Tetragonal CoNi5Si3 from first principles

This crystal was derived from CoPt5Si3 (F222; itself made from Pt2Si by substitution) by replacing Pt by Ni.

The DFT code relaxed the cell in PBEsol, with the DFT code's soft PAW datasets, plane waves to 420 eV, Gaussian smearing of 0.1 eV. A copy was also relaxed with the hybrid HSE06, the machine-learned potential PET-OMat-S and r2SCAN.

Computing times, on virtual CPUs of a shared AMD EPYC server
Method | k-points | One run
PBEsol | 8×8×8 | 67 s on 1 CPU
r2SCAN | 8×8×8 | 55 s on 1 CPU
HSE06 | 8×8×8 | 73 s on 8 CPUs
HSE12s | 8×8×8 | 98 s on 8 CPUs
PET-OMat-S | n/a | under 1 s on 1 CPU
One run is the wall time to compute the 9-atom cell from scratch, at fixed geometry with those k-points, plus any analysis of its bands, orbitals and charges, which differs between methods.

The properties listed below are for a state with no moment on Co or Ni. HSE06 tends to make a metal's bands too wide and its moments too large, so a GGA is often nearer to measurement. The density of states is a broadened average over interpolated bands, and can be 20% or more from the value at the Fermi level itself.

Tetragonal, I-4m2 (No. 119), with a = 3.710 Å, c = 15.660 Å
Si 2a (0, 0, 0), 4e (0, 0, 0.3310)
Co 2d (1/2, 0, 1/4)
Ni 4f (1/2, 0, 0.0834), 4f (0, 1/2, 0.0836), 2c (0, 1/2, 1/4)

Property | PBEsol | HSE06 | PET-OMat-S | r2SCAN
Formation energy (eV/atom) | −0.430 | −0.331 | −0.397 | −0.361
Volume per atom (Å³) | 11.98 | 11.90 | 12.36 | 12.04
Bulk modulus (GPa) | 191 | n/a | 179 | 190
Density of states at E_F (states/eV per atom) | 0.44 | 0.22 | n/a | 0.40
Shear modulus (GPa) | 61 | n/a | 63 | 69
Debye temperature from elasticity (K) | 441 | n/a | 451 | 469
Highest phonon at Γ (cm⁻¹) | 421 | n/a | 406 | 420

It has no band gap in PBEsol. It has none in HSE06 or HSE12s either.

At 0 K, PBEsol finds no imaginary vibration at the zone centre.